RbCa3ZnPAs2 (Pmm2)

This crystal was modelled from CsMg3ZnPAs2 (Pmm2) by replacing Cs by Rb, then replacing Mg by Ca.

How was it computed?
r2SCAN: meta-GGA DFT (our DFT code), gave the structure
HSE06: hybrid DFT (our DFT code), relaxed for itself
PBEsol: plane-wave DFT (our DFT code), relaxed for itself

Computing times, on virtual CPUs of a shared AMD EPYC server
Method | k-points | One run
r2SCAN (our DFT code) | 7×6×3 | 1.7 min on 1 CPU
r2SCAN (VASP) | 7×6×3 | not given
PBEsol (our DFT code) | 7×6×3 | 66 s on 1 CPU
mBEEF (VASP) | 7×6×3 | not given
r2SCANh (our DFT code) | 4×4×2 | 1.9 min on 2 CPUs
HSE06 (our DFT code) | 4×4×2 | 2.2 min on 1 CPU
One run is the wall time to compute the 8-atom cell from scratch, at fixed geometry with those k-points, plus any analysis of its bands, orbitals and charges, which differs between methods. Semilocal runs correct the energies, forces and stresses of r2SCANh (our DFT code) and HSE06 (our DFT code) for a coarse k-mesh, and a single run's time leaves them out.

A machine-learned potential finds that this structure, once disturbed, distorts and gains at least 51 meV per atom. The formation energy's elemental references include orthorhombic P. The HSE06 k-mesh is coarse, which can put its gap about 0.1 eV off.

Where are the atoms?
The crystal is orthorhombic (Pmm2). Its primitive cell in extended XYZ format, in Å:
8
Lattice="4.4726 0 0 0 5.0971 0 0 0 10.8926" pbc="T T T"
Ca 0 2.549 4.018
Ca 2.236 0 3.422
Ca 2.236 0 7.069
P 0 0 5.387
Zn 0 2.549 7.397
As 2.236 2.549 2.21
As 2.236 2.549 8.503
Rb 0 0 0.045

What is known of its stability?
At 0 K, PBEsol finds it unstable, with imaginary vibration at the zone centre (down to 59i cm⁻¹).

What does the calculation predict?
Band gap (eV): r2SCAN gives 0.47, HSE06 gives 0.82, PBEsol gives 0.24
Formation energy (eV/atom): r2SCAN gives −0.901, HSE06 gives −0.828, PBEsol gives −0.723
Volume per atom (Å³): r2SCAN gives 31.04, HSE06 gives 31.61, PBEsol gives 29.81
Harmonic-mean electron mass (m_e): r2SCAN gives 0.247, HSE06 gives 0.231
Harmonic-mean hole mass (m_e): HSE06 gives 0.80
Highest TO phonon at Γ (cm⁻¹): PBEsol gives 279

In r2SCAN the gap is direct; the valence edge is mainly As p. PBEsol+D3(BJ)+U in the program VASP disagrees on the volume per atom, giving 27.48 Å³. r2SCAN+D4 in our DFT code has no result, as its dispersion term jumps near this geometry.